Relaxed structures: PbCdSeTe

The amount of Cl in PbCdSeTe was varied, by putting it in place of one Te atom in cells of 28 and 16 atoms. In each cell the atoms and the lattice relaxed.

Cl substituting for Te in PbCdSeTe (R3m), 14.3% Cl, relaxed in r2SCAN (VASP):
{"group": "R3", "cell": {"a": 11.403, "c": 21.286}, "sites": [["Cd", "3a", 0, 0, 0.3978], ["Cd", "9b", 0.0494, 0.2379, 0.0648], ["Cd", "9b", 0.138, 0.7151, 0.3996], ["Cl", "3a", 0, 0, 0.6451], ["Pb", "3a", 0, 0, 0.8871], ["Pb", "9b", 0.0508, 0.2413, 0.5535], ["Pb", "9b", 0.1419, 0.7117, 0.8885], ["Se", "3a", 0, 0, 0.1375], ["Se", "9b", 0.0333, 0.2258, 0.8011], ["Se", "9b", 0.1475, 0.72, 0.1357], ["Te", "9b", 0.0514, 0.2406, 0.3145], ["Te", "9b", 0.1413, 0.7196, 0.6533]]}

Cl substituting for Te in PbCdSeTe (R3m), 14.3% Cl, relaxed in PBEsol (VASP):
{"group": "R3", "cell": {"a": 11.273, "c": 20.976}, "sites": [["Cd", "3a", 0, 0, 0.459], ["Cd", "9b", 0.0487, 0.8043, 0.123], ["Cd", "9b", 0.1432, 0.4285, 0.4587], ["Cl", "3a", 0, 0, 0.2171], ["Pb", "3a", 0, 0, 0.9685], ["Pb", "9b", 0.0465, 0.8094, 0.6359], ["Pb", "9b", 0.143, 0.4255, 0.9698], ["Se", "3a", 0, 0, 0.721], ["Se", "9b", 0.0526, 0.8136, 0.3879], ["Se", "9b", 0.1433, 0.4384, 0.7235], ["Te", "9b", 0.0509, 0.8072, 0.8712], ["Te", "9b", 0.1438, 0.4256, 0.2081]]}

Cl substituting for Te in PbCdSeTe (R3m), 14.3% Cl, relaxed in LDA (CP2K):
{"group": "R3", "cell": {"a": 11.168, "c": 20.678}, "sites": [["Cd", "3a", 0, 0, 0.6015], ["Cd", "9b", 0.048, 0.8078, 0.2676], ["Cd", "9b", 0.144, 0.4284, 0.6014], ["Cl", "3a", 0, 0, 0.3541], ["Pb", "3a", 0, 0, 0.1118], ["Pb", "9b", 0.0456, 0.8086, 0.779], ["Pb", "9b", 0.1425, 0.4262, 0.113], ["Se", "3a", 0, 0, 0.8631], ["Se", "9b", 0.0512, 0.8121, 0.5304], ["Se", "9b", 0.1415, 0.4379, 0.8647], ["Te", "9b", 0.0518, 0.8077, 0.015], ["Te", "9b", 0.1437, 0.4261, 0.3521]]}

Cl substituting for Te in PbCdSeTe (R3m), 25% Cl, relaxed in r2SCAN (VASP):
{"group": "R3m", "cell": {"a": 8.575, "c": 21.343}, "sites": [["Cd", "3a", 0, 0, 0.2448], ["Cd", "9b", 0.169, 0.3381, 0.5785], ["Cl", "3a", 0, 0, 0.9923], ["Pb", "3a", 0, 0, 0.7556], ["Pb", "9b", 0.1678, 0.3356, 0.0885], ["Se", "3a", 0, 0, 0.4979], ["Se", "9b", 0.0047, 0.5024, 0.5104], ["Te", "9b", 0.1678, 0.3357, 0.3257]]}

Cl substituting for Te in PbCdSeTe (R3m), 25% Cl, relaxed in PBEsol (VASP):
{"group": "R3m", "cell": {"a": 8.488, "c": 20.985}, "sites": [["Cd", "3a", 0, 0, 0.7447], ["Cd", "9b", 0.1676, 0.3352, 0.0776], ["Cl", "3a", 0, 0, 0.4945], ["Pb", "3a", 0, 0, 0.2559], ["Pb", "9b", 0, 0.5, 0.2548], ["Se", "3a", 0, 0, 0.9993], ["Se", "9b", 0.0039, 0.502, 0.0106], ["Te", "9b", 0.1677, 0.3354, 0.8255]]}

Cl substituting for Te in PbCdSeTe (R3m), 25% Cl, relaxed in LDA (CP2K):
{"group": "R3m", "cell": {"a": 8.399, "c": 20.753}, "sites": [["Cd", "3a", 0, 0, 0.7439], ["Cd", "9b", 0.1697, 0.3393, 0.0787], ["Cl", "3a", 0, 0, 0.4937], ["Pb", "3a", 0, 0, 0.2553], ["Pb", "9b", 0.1676, 0.3351, 0.5886], ["Se", "3a", 0, 0, 0.9986], ["Se", "9b", 0.0039, 0.502, 0.0094], ["Te", "9b", 0.1675, 0.3351, 0.8261]]}
